Relaxed structures: UOS

Films of UOS with (100) faces were cut to different thicknesses. Each has the bulk's composition, and bare surfaces. The in-plane lattice was held at the bulk's, and all atoms relaxed.

UOS (P4/nmm), spin-polarized, relaxed in r2SCAN:
{"group": "P4/nmm", "origin": 2, "cell": {"a": 3.867, "c": 6.689}, "sites": [["O", "2a", 0.25, 0.75, 0], ["S", "2c", 0.25, 0.25, 0.3647], ["U", "2c", 0.25, 0.25, 0.8032]]}

The (100) surface of UOS (P4/nmm), 3.7 Å film, spin-polarized, relaxed in r2SCAN:
6
Lattice="3.8664 0 0 0 6.6891 0 0 0 14.8702" pbc="T T F"
S 1.933 3.918 6.037
O 0 0.549 6.641
U 1.933 1.518 7.35
U 0 5.171 7.52
O 1.933 6.14 8.23
S 0 2.771 8.833
